Relaxed structures: LaYAl2O6

In LaYAl2O6, one La atom in 4 was replaced by Sc or Sr. All runs used one cell of 40 atoms, in which the atoms and the lattice relaxed.

Sc substituting for La in LaYAl2O6 (Imm2), 1 in 4, relaxed in PBEsol (Quantum ESPRESSO):
{"group": "Fmm2", "cell": {"a": 10.512, "b": 14.922, "c": 10.56}, "sites": [["Al", "8c", 0, 0.1224, 0.5062], ["Al", "8c", 0, 0.1238, 0.9965], ["Al", "16e", 0.2476, 0.1233, 0.7483], ["La", "4a", 0, 0, 0.2498], ["La", "8b", 0.25, 0.25, 0.0021], ["O", "4a", 0, 0, 0.0313], ["O", "4a", 0, 0, 0.5596], ["O", "8b", 0.25, 0.25, 0.2822], ["O", "8c", 0, 0.2482, 0.9543], ["O", "8d", 0.2499, 0, 0.2046], ["O", "16e", 0.1215, 0.1497, 0.6291], ["O", "16e", 0.1218, 0.1432, 0.1271], ["O", "16e", 0.1221, 0.097, 0.8702], ["O", "16e", 0.1302, 0.1025, 0.3831], ["Sc", "4a", 0, 0, 0.7674], ["Y", "8c", 0, 0.2496, 0.2413], ["Y", "8d", 0.2472, 0, 0.9931]]}

Sr substituting for La in LaYAl2O6 (Imm2), 1 in 4, relaxed in PBEsol (Quantum ESPRESSO):
{"group": "Fmm2", "cell": {"a": 10.559, "b": 14.948, "c": 10.639}, "sites": [["Al", "8c", 0, 0.124, 0.501], ["Al", "8c", 0, 0.1247, 0.9989], ["Al", "16e", 0.249, 0.1243, 0.7496], ["La", "4a", 0, 0, 0.2514], ["La", "8b", 0.25, 0.25, 0.5], ["O", "4a", 0, 0, 0.0301], ["O", "4a", 0, 0, 0.5253], ["O", "8b", 0.25, 0.25, 0.2785], ["O", "8c", 0, 0.2496, 0.4575], ["O", "8d", 0.2466, 0, 0.207], ["O", "16e", 0.12, 0.145, 0.1307], ["O", "16e", 0.1213, 0.1454, 0.6292], ["O", "16e", 0.1293, 0.106, 0.3797], ["O", "16e", 0.1318, 0.1071, 0.8824], ["Sr", "4a", 0, 0, 0.7512], ["Y", "8c", 0, 0.2495, 0.7426], ["Y", "8d", 0.2495, 0, 0.9924]]}
